Relaxed structures: CuZn

In CuZn, every Zn atom was replaced by Sc, Y or Pd. Each began in the structure of CuZn, and the atoms and the lattice relaxed within its symmetry.

CuZn (Pm-3m), relaxed in SCAN (VASP):
{"group": "Pm-3m", "cell": {"a": 2.906}, "sites": [["Cu", "1a", 0, 0, 0], ["Zn", "1b", 0.5, 0.5, 0.5]]}

CuSc (Pm-3m), relaxed in PBE (GPAW):
{"group": "Pm-3m", "cell": {"a": 3.261}, "sites": [["Cu", "1a", 0, 0, 0], ["Sc", "1b", 0.5, 0.5, 0.5]]}

CuY (Pm-3m), relaxed in PBE (GPAW):
{"group": "Pm-3m", "cell": {"a": 3.482}, "sites": [["Cu", "1a", 0, 0, 0], ["Y", "1b", 0.5, 0.5, 0.5]]}
